Relaxed structures: RuNi5Cu2

In RuNi5Cu2, a fraction x of the Ni atoms was replaced by Co. Every composition used one cell of 8 atoms with 5 of these sites, and the atoms and the lattice relaxed.

RuNi5Cu2 (Immm), spin-polarized, relaxed in PBEsol (VASP):
{"group": "Immm", "cell": {"a": 4.987, "b": 5.025, "c": 7.029}, "sites": [["Cu", "2c", 0, 0, 0.5], ["Cu", "2d", 0, 0.5, 0], ["Ni", "2a", 0, 0, 0], ["Ni", "8k", 0.25, 0.25, 0.25], ["Ru", "2b", 0, 0.5, 0.5]]}

RuCo2Ni3Cu2 (C2/m), spin-polarized, relaxed in PBEsol (VASP):
{"group": "C2/m", "cell": {"a": 7.022, "b": 7.017, "c": 4.996, "beta": 134.22}, "sites": [["Co", "4f", 0.25, 0.25, 0.5], ["Cu", "2b", 0, 0.5, 0], ["Cu", "2d", 0, 0.5, 0.5], ["Ni", "2a", 0, 0, 0], ["Ni", "4e", 0.25, 0.25, 0], ["Ru", "2c", 0, 0, 0.5]]}

RuCo3Ni2Cu2 (P-1), spin-polarized, relaxed in PBEsol (VASP):
{"group": "P-1", "cell": {"a": 4.982, "b": 4.983, "c": 4.987, "alpha": 119.9, "beta": 90.12, "gamma": 119.53}, "sites": [["Co", "1b", 0, 0, 0.5], ["Co", "1e", 0.5, 0.5, 0], ["Co", "1g", 0, 0.5, 0.5], ["Cu", "1f", 0.5, 0, 0.5], ["Cu", "1h", 0.5, 0.5, 0.5], ["Ni", "1a", 0, 0, 0], ["Ni", "1d", 0.5, 0, 0], ["Ru", "1c", 0, 0.5, 0]]}

RuCo4NiCu2 (Immm), spin-polarized, relaxed in PBEsol (VASP):
{"group": "Immm", "cell": {"a": 4.973, "b": 5.005, "c": 7.086}, "sites": [["Co", "8k", 0.25, 0.25, 0.25], ["Cu", "2c", 0, 0, 0.5], ["Cu", "2d", 0, 0.5, 0], ["Ni", "2a", 0, 0, 0], ["Ru", "2b", 0, 0.5, 0.5]]}

RuCo5Cu2 (Immm), spin-polarized, relaxed in PBEsol (VASP):
{"group": "Immm", "cell": {"a": 4.977, "b": 5.012, "c": 7.053}, "sites": [["Co", "2a", 0, 0, 0], ["Co", "8k", 0.25, 0.25, 0.25], ["Cu", "2c", 0, 0, 0.5], ["Cu", "2d", 0, 0.5, 0], ["Ru", "2b", 0, 0.5, 0.5]]}
